Relaxed structures: In4TeSe2S

Sheets with different numbers of (100) layers were taken from layered In4TeSe2S, stacked as in the bulk. Indices refer to the conventional cell of the ordered crystal (Cm). Each sheet stands free in vacuum, and its atoms and in-plane lattice relaxed.

In4TeSe2S (Cm), relaxed in r2SCAN+D3(BJ) (VASP):
{"group": "Cm", "cell": {"a": 17.277, "b": 4.062, "c": 7.02, "beta": 98.39}, "sites": [["In", "2a", 0.3307, 0.5, 0.9477], ["In", "2a", 0.3316, 0, 0.436], ["In", "2a", 0.4941, 0, 0.4931], ["In", "2a", 0.4942, 0.5, 0.0067], ["S", "2a", 0.2666, 0, 0.0856], ["Se", "2a", 0.0686, 0.5, 0.1922], ["Se", "2a", 0.2601, 0.5, 0.5823], ["Te", "2a", 0.081, 0, 0.6986]]}

In4TeSe2S (Cm), relaxed in PBE+D3(BJ) (GPAW):
{"group": "Cm", "cell": {"a": 16.884, "b": 4.06, "c": 7.019, "beta": 98.51}, "sites": [["In", "2a", 0.0041, 0.5, 0.5074], ["In", "2a", 0.0041, 0, 0.9921], ["In", "2a", 0.1701, 0.5, 0.565], ["In", "2a", 0.1713, 0, 0.0521], ["S", "2a", 0.2383, 0.5, 0.9155], ["Se", "2a", 0.2444, 0, 0.4189], ["Se", "2a", 0.426, 0, 0.8068], ["Te", "2a", 0.4149, 0.5, 0.2999]]}

A sheet of In4TeSe2S (Cm), 1 layer, relaxed in r2SCAN+D3(BJ) (VASP):
8
Lattice="6.9993 0 0 0 4.0575 0 0 0 18.5187" pbc="T T F"
Se 3.433 2.029 6.483
S 6.931 0 6.657
In 2.245 0 7.73
In 5.791 2.029 7.734
In 2.242 0 10.516
In 5.792 2.029 10.523
Se 6.932 0 11.772
Te 3.428 2.029 12.044

A sheet of In4TeSe2S (Cm), 1 layer, relaxed in PBE+D3(BJ) (GPAW):
8
Lattice="6.9875 0 0 0 4.0518 0 0 0 18.5187" pbc="T T F"
Se 3.428 2.026 6.455
S 6.918 0 6.635
In 2.242 0 7.73
In 5.78 2.026 7.736
In 2.24 0 10.514
In 5.781 2.026 10.524
Se 6.921 0 11.801
Te 3.422 2.026 12.063

A sheet of In4TeSe2S (Cm), 2 layers, relaxed in r2SCAN+D3(BJ) (VASP):
16
Lattice="7.0074 0 0 0 4.0592 0 0 0 26.9033" pbc="T T F"
Se 3.444 2.03 6.398
S 6.939 0 6.551
In 2.242 0 7.63
In 5.81 2.03 7.638
In 2.232 0 10.413
In 5.82 2.03 10.43
Se 6.943 0 11.698
Te 3.441 2.03 11.916
Se 2.176 0 14.987
S 5.695 2.03 15.125
In 4.553 0 16.202
In 0.987 2.03 16.225
In 4.551 0 18.995
In 0.987 2.03 19.007
Se 5.682 2.03 20.255
Te 2.188 0 20.521

A sheet of In4TeSe2S (Cm), 2 layers, relaxed in PBE+D3(BJ) (GPAW):
16
Lattice="6.9997 0 0 0 4.0543 0 0 0 26.9033" pbc="T T F"
Se 3.441 2.027 6.465
S 6.928 0 6.616
In 2.236 0 7.719
In 5.804 2.027 7.731
In 2.223 0 10.499
In 5.816 2.027 10.521
Se 6.932 0 11.82
Te 3.436 2.027 12.014
Se 2.174 0 14.876
S 5.692 2.027 15.012
In 4.55 0 16.112
In 0.987 2.027 16.14
In 4.548 0 18.904
In 0.987 2.027 18.918
Se 5.676 2.027 20.194
Te 2.189 0 20.448
